Computed properties of Tl2ClBr (P4/mmm)

The starting structure is that of TlCl (Pm-3m), with half of the Cl replaced by Br in one ordered arrangement.

Method
We optimised the atoms and lattice with plane-wave PBE in VASP, keeping the symmetry. We then ran G0W0@PBE (ABINIT) on the result. For comparison we relaxed it with the machine-learned potential PET-MAD-S 1.6.

Computing times, on virtual CPUs of a shared server
Method | k-points | One run
PBE (VASP) | 7×7×4 | not given
r2SCAN (GPAW) | 7×7×4 | 4.9 min on 2 CPUs
HSE06@PBE (GPAW) | 4×4×2 | 97 s on 2 CPUs
G0W0@PBE (ABINIT) | 3×3×2 | not given
PET-MAD-S 1.6 | n/a | under 1 s on 1 CPU
One run is the wall time to compute the 4-atom cell from scratch, at fixed geometry with those k-points, plus any analysis of its bands, orbitals and charges, which differs between methods.

A machine-learned potential finds that this structure, once disturbed, distorts and gains at least 48 meV per atom. The G0W0@PBE gap is rough, as its k-mesh is coarse. Spin-orbit coupling is left out of the properties listed below, though the crystal holds Tl. The formation energy's elemental references include the Br2 molecule.

Structure
data_Tl2ClBr
_symmetry_space_group_name_H-M 'P4/mmm'
_symmetry_Int_Tables_number 123
_cell_length_a 3.975
_cell_length_b 3.975
_cell_length_c 7.946
_cell_angle_alpha 90
_cell_angle_beta 90
_cell_angle_gamma 90
loop_
_atom_site_label
_atom_site_fract_x
_atom_site_fract_y
_atom_site_fract_z
Cl1 0.5 0.5 0.5
Br1 0.5 0.5 0
Tl1 0 0 0.2591

Stability
At 0 K, PBE finds a vibration that is very soft or unstable, though local-orbital WC in the program SIESTA finds no imaginary vibration at the zone centre.

Properties
Property | PBE | G0W0@PBE | PET-MAD-S 1.6
Band gap (eV) | 2.06 | 3.27 | n/a
Formation energy (eV/atom) | −0.947 | n/a | −1.140
Volume per atom (Å³) | 31.39 | n/a | 30.23
Bulk modulus (GPa) | n/a | n/a | 23

In PBE the gap is direct; the valence edge is mainly Br p, Tl s and Cl p; the conduction edge is mainly Tl p.